Computed properties of Hf2ZrNiPd3As4 (Cm)

Hf2ZrNiPd3As4 was built from Hf2ZrNi4Sb4 (I-42m) by replacing Sb by As, then replacing 75% of the Ni by Pd in an ordered pattern.

We optimised the atoms and lattice with plane-wave HSE06 in our DFT code, keeping the symmetry. For comparison we relaxed it with r2SCAN (our DFT code) and r2SCAN+rVV10 (our DFT code).

Computing times, on virtual CPUs of a shared AMD EPYC server
Method | k-points | One run
HSE06 (our DFT code) | 6×6×6 | 1.8 min on 12 CPUs
HSE06 (VASP) | 3×3×3 | not given
r2SCAN (our DFT code) | 6×6×6 | 2.6 min on 2 CPUs
r2SCAN+rVV10 (our DFT code) | 6×6×6 | 77 s on 2 CPUs
B1WC (VASP) | 3×3×3 | not given
One run is the wall time to compute the 11-atom cell from scratch, at fixed geometry with those k-points, plus any analysis of its bands, orbitals and charges, which differs between methods. Semilocal runs correct the energies, forces and stresses of HSE06 (VASP) for a coarse k-mesh, and a single run's time leaves them out.

The properties listed below are for a state with no moment on Ni.

Band gap (eV): HSE06 gives 0.61, r2SCAN gives 0.51, r2SCAN+rVV10 gives 0.48
Formation energy (eV/atom): HSE06 gives −0.875, r2SCAN gives −0.776, r2SCAN+rVV10 gives −0.763
Volume per atom (Å³): HSE06 gives 19.24, r2SCAN gives 19.37, r2SCAN+rVV10 gives 19.15
Harmonic-mean electron mass (m_e): r2SCAN gives 0.515, r2SCAN+rVV10 gives 0.508

In HSE06 the gap is indirect. The hybrid B1WC in the program VASP disagrees on the band gap, giving 0.89 eV. The machine-learned potential MACE-MPA-0+D3(BJ) has no result, as it relaxes the crystal to another structure.

At 0 K, PBEsol in our DFT code finds no imaginary vibration at the zone centre.

data_Hf2ZrNiPd3As4
_symmetry_space_group_name_H-M 'Cm'
_symmetry_Int_Tables_number 8
_cell_length_a 8.493
_cell_length_b 8.456
_cell_length_c 7.203
_cell_angle_alpha 90
_cell_angle_beta 125.11
_cell_angle_gamma 90
loop_
_atom_site_label
_atom_site_fract_x
_atom_site_fract_y
_atom_site_fract_z
Pd1 0.1253 0.2537 0.2488
Ni1 0.1213 0 0.7433
Pd2 0.6173 0 0.7537
Zr1 0.9993 0 0.9923
As1 0.2509 0.2371 0.992
As2 0.2468 0 0.5115
As3 0.7609 0 0.5055
Hf1 0.001 0.2458 0.5061